Relaxed structures: FeMnAl2

In FeMnAl2, one Fe atom in 8 was replaced by Ni, Ru or Pt. All runs used one cell of 32 atoms, in which the atoms and the lattice relaxed.

FeMnAl2 (P4/mmm), spin-polarized, relaxed in r2SCAN:
{"group": "P4/mmm", "cell": {"a": 2.891, "c": 5.959}, "sites": [["Al", "2g", 0, 0, 0.2769], ["Fe", "1d", 0.5, 0.5, 0.5], ["Mn", "1c", 0.5, 0.5, 0]]}

Ni substituting for Fe in FeMnAl2 (P4/mmm), 1 in 8, spin-polarized, relaxed in r2SCAN (doubtful):
{"group": "I4/mmm", "cell": {"a": 8.205, "c": 12.224}, "sites": [["Al", "16n", 0, 0.247, 0.1143], ["Al", "16n", 0, 0.248, 0.3875], ["Fe", "2b", 0, 0, 0.5], ["Fe", "4c", 0, 0.5, 0], ["Fe", "8h", 0.2483, 0.2483, 0], ["Mn", "4d", 0, 0.5, 0.25], ["Mn", "4e", 0, 0, 0.2504], ["Mn", "8f", 0.25, 0.25, 0.25], ["Ni", "2a", 0, 0, 0]]}

Ni substituting for Fe in FeMnAl2 (P4/mmm), 1 in 8, spin-polarized, relaxed in PBEsol:
{"group": "I4/mmm", "cell": {"a": 8.03, "c": 11.919}, "sites": [["Al", "16n", 0, 0.2503, 0.3848], ["Al", "16n", 0, 0.2528, 0.1171], ["Fe", "2b", 0, 0, 0.5], ["Fe", "4c", 0, 0.5, 0], ["Fe", "8h", 0.2486, 0.2486, 0], ["Mn", "4d", 0, 0.5, 0.25], ["Mn", "4e", 0, 0, 0.2506], ["Mn", "8f", 0.25, 0.25, 0.25], ["Ni", "2a", 0, 0, 0]]}

Ru substituting for Fe in FeMnAl2 (P4/mmm), 1 in 8, spin-polarized, relaxed in r2SCAN (doubtful):
{"group": "I4/mmm", "cell": {"a": 8.314, "c": 12.023}, "sites": [["Al", "16n", 0, 0.2537, 0.3858], ["Al", "16n", 0, 0.2569, 0.1147], ["Fe", "2b", 0, 0, 0.5], ["Fe", "4c", 0, 0.5, 0], ["Fe", "8h", 0.2492, 0.2492, 0.5], ["Mn", "4d", 0, 0.5, 0.25], ["Mn", "4e", 0, 0, 0.2489], ["Mn", "8f", 0.25, 0.25, 0.25], ["Ru", "2a", 0, 0, 0]]}

Ru substituting for Fe in FeMnAl2 (P4/mmm), 1 in 8, spin-polarized, relaxed in PBEsol:
{"group": "I4/mmm", "cell": {"a": 8.103, "c": 11.842}, "sites": [["Al", "16n", 0, 0.2504, 0.384], ["Al", "16n", 0, 0.2548, 0.1173], ["Fe", "2b", 0, 0, 0.5], ["Fe", "4c", 0, 0.5, 0], ["Fe", "8h", 0.2485, 0.2485, 0.5], ["Mn", "4d", 0, 0.5, 0.25], ["Mn", "4e", 0, 0, 0.2504], ["Mn", "8f", 0.25, 0.25, 0.25], ["Ru", "2a", 0, 0, 0]]}

Pt substituting for Fe in FeMnAl2 (P4/mmm), 1 in 8, spin-polarized, relaxed in r2SCAN (doubtful):
{"group": "I4/mmm", "cell": {"a": 8.247, "c": 12.26}, "sites": [["Al", "16n", 0, 0.2554, 0.3871], ["Al", "16n", 0, 0.2575, 0.1152], ["Fe", "2b", 0, 0, 0.5], ["Fe", "4c", 0, 0.5, 0], ["Fe", "8h", 0.2498, 0.2498, 0.5], ["Mn", "4d", 0, 0.5, 0.25], ["Mn", "4e", 0, 0, 0.2522], ["Mn", "8f", 0.25, 0.25, 0.25], ["Pt", "2a", 0, 0, 0]]}

Pt substituting for Fe in FeMnAl2 (P4/mmm), 1 in 8, spin-polarized, relaxed in PBEsol:
{"group": "I4/mmm", "cell": {"a": 8.078, "c": 11.932}, "sites": [["Al", "16n", 0, 0.2498, 0.3849], ["Al", "16n", 0, 0.2594, 0.1193], ["Fe", "2b", 0, 0, 0.5], ["Fe", "4c", 0, 0.5, 0], ["Fe", "8h", 0.249, 0.249, 0], ["Mn", "4d", 0, 0.5, 0.25], ["Mn", "4e", 0, 0, 0.2497], ["Mn", "8f", 0.25, 0.25, 0.25], ["Pt", "2a", 0, 0, 0]]}
